Relaxed structures: NiGe

Films of NiGe with (010) faces were cut to different thicknesses. Each has the bulk's composition, and bare surfaces. The in-plane lattice was held at the bulk's, and all atoms relaxed.

The (010) surface of NiGe (Pnma), 5.2 Å film, relaxed in PBE:
12
Lattice="5.8417 0 0 0 5.3923 0 0 0 16.4828" pbc="T T F"
Ge 5.438 1.696 6.565
Ge 3.325 4.392 6.565
Ni 1.79 2.633 6.682
Ni 1.131 5.329 6.682
Ni 4.715 0.046 8.241
Ge 2.474 1.025 8.241
Ni 4.047 2.742 8.241
Ge 0.447 3.721 8.241
Ni 1.79 2.633 9.801
Ni 1.131 5.329 9.801
Ge 5.438 1.696 9.918
Ge 3.325 4.392 9.918

The (010) surface of NiGe (Pnma), 7.0 Å film, relaxed in PBE:
16
Lattice="5.8417 0 0 0 5.3923 0 0 0 18.2242" pbc="T T F"
Ge 5.436 1.747 6.492
Ge 3.327 4.443 6.492
Ni 1.792 2.656 6.697
Ni 1.129 5.352 6.697
Ni 4.711 0.054 8.163
Ni 4.052 2.75 8.163
Ge 2.428 1.049 8.298
Ge 0.493 3.746 8.298
Ge 5.349 1.647 9.926
Ge 3.414 4.343 9.926
Ni 1.79 2.642 10.062
Ni 1.131 5.338 10.062
Ni 4.713 0.04 11.527
Ni 4.05 2.737 11.527
Ge 2.515 0.949 11.732
Ge 0.406 3.645 11.732

The (010) surface of NiGe (Pnma), 8.7 Å film, relaxed in PBE:
20
Lattice="5.8417 0 0 0 5.3923 0 0 0 19.9657" pbc="T T F"
Ge 5.427 1.71 6.513
Ge 3.335 4.406 6.513
Ni 1.797 2.638 6.689
Ni 1.124 5.334 6.689
Ni 4.709 0.036 8.218
Ni 4.054 2.732 8.218
Ge 2.447 1.023 8.257
Ge 0.474 3.719 8.257
Ge 5.327 1.653 9.983
Ni 1.804 2.654 9.983
Ge 3.435 4.349 9.983
Ni 1.117 5.35 9.983
Ni 4.709 0.036 11.747
Ge 2.447 1.023 11.708
Ni 4.054 2.732 11.747
Ge 0.474 3.719 11.708
Ni 1.797 2.638 13.277
Ni 1.124 5.334 13.277
Ge 5.427 1.71 13.452
Ge 3.335 4.406 13.452
